Crystal record: Pd4Al3Ga3 (Pm)

This crystal was derived from Pd2Al3 (P-3m1) by making a 2 + 2 superlattice of Al and Ga (11-20) planes, then rearranging the Ga and Al atoms into a pattern of space group Pm.

Method
Structure relaxed by r2SCAN in the program VASP. Relaxed separately: the machine-learned potential PET-OMAD-S.

Computing times, on virtual CPUs of a shared Intel Xeon server
Method | k-points | One run
r2SCAN (VASP) | 6×4×4 | not given
r2SCAN (GPAW) | 6×4×4 | 15 min on 8 CPUs
v2-sregTM (VASP) | 6×4×4 | not given
PET-OMAD-S | n/a | under 1 s on 1 CPU
One run is the wall time to compute the 20-atom cell from scratch, at fixed geometry with those k-points, plus any analysis of its bands, orbitals and charges, which differs between methods.

The density of states is a broadened average over interpolated bands, and can be 20% or more from the value at the Fermi level itself. The k-mesh alone can make changes of about 3% in the density of states, so its trend here is hardly resolved.

Structure
The crystal is monoclinic (Pm). Its primitive cell in extended XYZ format, in Å:
20
Lattice="5.1959 0.0006 0 -0.0007 7.3002 0.004 0 -0.0046 8.4352" pbc="T T T"
Ga 5.189 -0.001 8.419
Ga 5.189 0.001 4.214
Ga 5.16 3.651 2.1
Ga 1.868 4.856 8.417
Ga 1.868 4.859 4.22
Ga 1.883 1.216 2.099
Al 0.009 3.642 6.318
Al 1.834 1.223 6.317
Al 3.348 2.433 8.412
Al 3.348 2.435 4.223
Al 3.336 6.085 2.102
Al 3.34 6.066 6.319
Pd 4.385 4.859 8.416
Pd 4.385 4.861 4.221
Pd 4.391 1.221 2.099
Pd 4.346 1.225 6.317
Pd 0.821 2.424 8.409
Pd 0.821 2.427 4.225
Pd 0.813 6.079 2.102
Pd 0.812 6.088 6.319

Properties
Method | Formation energy (eV/atom) | Volume per atom (Å³) | Bulk modulus (GPa) | Density of states within 0.4 eV of E_F (states/eV per atom)
r2SCAN | −0.677 | 16.00 | n/a | 0.24
PET-OMAD-S | −0.671 | 15.87 | 125 | n/a

It has no band gap in r2SCAN.

Stability
At 0 K, PET-OMAD-S finds no imaginary vibration in a supercell of 40 atoms. In r2SCAN another ordering, of space group P2/c, lies 3 meV/atom lower.